Relaxed structures: SiGeC2

In SiGeC2, one C atom in 16 (next to 4 Si) was replaced by B, N or As. All runs used one cell of 32 atoms, in which the atoms and the lattice relaxed.

B substituting for C (next to 4 Si) in SiGeC2 (P-4m2), 1 in 16, spin-polarized, relaxed in r2SCAN (VASP):
{"group": "I-4m2", "cell": {"a": 6.322, "c": 18.045}, "sites": [["B", "2b", 0, 0, 0.5], ["C", "2a", 0, 0, 0], ["C", "2c", 0, 0.5, 0.25], ["C", "2d", 0, 0.5, 0.75], ["C", "4e", 0, 0, 0.2523], ["C", "4f", 0, 0.5, 0.5002], ["C", "16j", 0.2467, 0.2473, 0.1203], ["Ge", "8i", 0, 0.2471, 0.1866], ["Ge", "8i", 0, 0.2514, 0.6844], ["Si", "8i", 0, 0.249, 0.9401], ["Si", "8i", 0, 0.2544, 0.4373]]}

B substituting for C (next to 4 Si) in SiGeC2 (P-4m2), 1 in 16, spin-polarized, relaxed in PBEsol (VASP):
{"group": "I-4m2", "cell": {"a": 6.319, "c": 18.034}, "sites": [["B", "2b", 0, 0, 0.5], ["C", "2a", 0, 0, 0], ["C", "2c", 0, 0.5, 0.25], ["C", "2d", 0, 0.5, 0.75], ["C", "4e", 0, 0, 0.2524], ["C", "4f", 0, 0.5, 0.5002], ["C", "16j", 0.2466, 0.2472, 0.1205], ["Ge", "8i", 0, 0.247, 0.1867], ["Ge", "8i", 0, 0.2514, 0.6844], ["Si", "8i", 0, 0.2491, 0.9401], ["Si", "8i", 0, 0.2545, 0.4373]]}

N substituting for C (next to 4 Si) in SiGeC2 (P-4m2), 1 in 16, spin-polarized, relaxed in r2SCAN (VASP):
{"group": "I-4m2", "cell": {"a": 6.308, "c": 17.751}, "sites": [["C", "2a", 0, 0, 0], ["C", "2c", 0, 0.5, 0.25], ["C", "2d", 0, 0.5, 0.75], ["C", "4e", 0, 0, 0.2491], ["C", "4f", 0, 0.5, 0.5004], ["C", "16j", 0.2479, 0.2489, 0.6183], ["Ge", "8i", 0, 0.2498, 0.6851], ["Ge", "8i", 0, 0.2516, 0.1841], ["N", "2b", 0, 0, 0.5], ["Si", "8i", 0, 0.2501, 0.94], ["Si", "8i", 0, 0.2547, 0.4393]]}

N substituting for C (next to 4 Si) in SiGeC2 (P-4m2), 1 in 16, spin-polarized, relaxed in PBEsol (VASP):
{"group": "I-4m2", "cell": {"a": 6.309, "c": 17.727}, "sites": [["C", "2a", 0, 0, 0], ["C", "2c", 0, 0.5, 0.25], ["C", "2d", 0, 0.5, 0.75], ["C", "4e", 0, 0, 0.2489], ["C", "4f", 0, 0.5, 0.5005], ["C", "16j", 0.2478, 0.2489, 0.6185], ["Ge", "8i", 0, 0.2497, 0.6853], ["Ge", "8i", 0, 0.2518, 0.1841], ["N", "2b", 0, 0, 0.5], ["Si", "8i", 0, 0.2501, 0.9399], ["Si", "8i", 0, 0.2544, 0.4394]]}

As substituting for C (next to 4 Si) in SiGeC2 (P-4m2), 1 in 16, relaxed in r2SCAN (VASP):
{"group": "I-4m2", "cell": {"a": 6.415, "c": 18.069}, "sites": [["As", "2a", 0, 0, 0], ["C", "2b", 0, 0, 0.5], ["C", "2c", 0, 0.5, 0.25], ["C", "2d", 0, 0.5, 0.75], ["C", "4e", 0, 0, 0.2457], ["C", "4f", 0, 0.5, 0.0008], ["C", "16j", 0.2438, 0.2443, 0.3783], ["Ge", "8i", 0, 0.2441, 0.6887], ["Ge", "8i", 0, 0.2531, 0.184], ["Si", "8i", 0, 0.2479, 0.4397], ["Si", "8i", 0, 0.2867, 0.9294]]}

As substituting for C (next to 4 Si) in SiGeC2 (P-4m2), 1 in 16, relaxed in PBEsol (VASP):
{"group": "I-4m2", "cell": {"a": 6.414, "c": 18.045}, "sites": [["As", "2b", 0, 0, 0.5], ["C", "2a", 0, 0, 0], ["C", "2c", 0, 0.5, 0.25], ["C", "2d", 0, 0.5, 0.75], ["C", "4e", 0, 0, 0.2546], ["C", "4f", 0, 0.5, 0.5009], ["C", "16j", 0.2435, 0.2442, 0.878], ["Ge", "8i", 0, 0.2438, 0.1889], ["Ge", "8i", 0, 0.2533, 0.684], ["Si", "8i", 0, 0.2479, 0.9398], ["Si", "8i", 0, 0.2873, 0.429]]}
